Ni3Pd (Pmm2)

Ni3Pd was built from Co3Pd (Pmm2; itself made from Co by substitution) by replacing Co by Ni.

Method
We optimised the atoms and lattice with plane-wave LDA in VASP, keeping the symmetry. We then ran r2SCAN (our DFT code) on the result. For comparison we relaxed it with the machine-learned potential PET-OMat-S.

Computing times, on virtual CPUs of a shared Intel Xeon (Granite Rapids) server
Method | k-points | One run
LDA (VASP) | 14×9×8 | not given
r2SCAN (our DFT code) | 14×9×8 | 5.8 min on 2 CPUs
PET-OMat-S | n/a | under 1 s on 1 CPU
One run is the wall time to compute the 4-atom cell from scratch, at fixed geometry with those k-points, plus any analysis of its bands, orbitals and charges, which differs between methods.

The Fermi velocity is from interpolated bands, which at times puts it 10 to 20% too low. The density of states is a broadened average over interpolated bands, and can be 20% or more from the value at the Fermi level itself. Bulk Ni3Pd was computed with parallel spins. At its relaxed geometry under LDA, the lower of two antiparallel starts ends about 35 meV per magnetic atom higher, and no other order was tried.

Structure
data_Ni3Pd
_symmetry_space_group_name_H-M 'Pmm2'
_symmetry_Int_Tables_number 25
_cell_length_a 2.549
_cell_length_b 4.084
_cell_length_c 4.33
_cell_angle_alpha 90
_cell_angle_beta 90
_cell_angle_gamma 90
loop_
_atom_site_label
_atom_site_fract_x
_atom_site_fract_y
_atom_site_fract_z
Ni1 0.5 0 0.8212
Ni2 0 0.5 0.6682
Ni3 0 0 0.3432
Pd1 0.5 0.5 0.1674

Properties
Property | LDA | PET-OMat-S | r2SCAN
Formation energy (eV/atom) | 0.092 | 0.070 | n/a
Spin moment per atom (μB) | 0.54 | n/a | 0.65
Volume per atom (Å³) | 11.27 | 12.08 | n/a
Bulk modulus (GPa) | n/a | 187 | n/a
Density of states at E_F (states/eV per atom) | 1.95 | n/a | 1.60
Mean Fermi velocity (10⁵ m/s) | 1.7 | n/a | 2.1

It has no band gap in LDA, and the states at the Fermi level are mainly Ni d.

Stability
At 0 K, PET-OMat-S finds no imaginary vibration in a supercell of 64 atoms. In LDA it is unstable against its elements.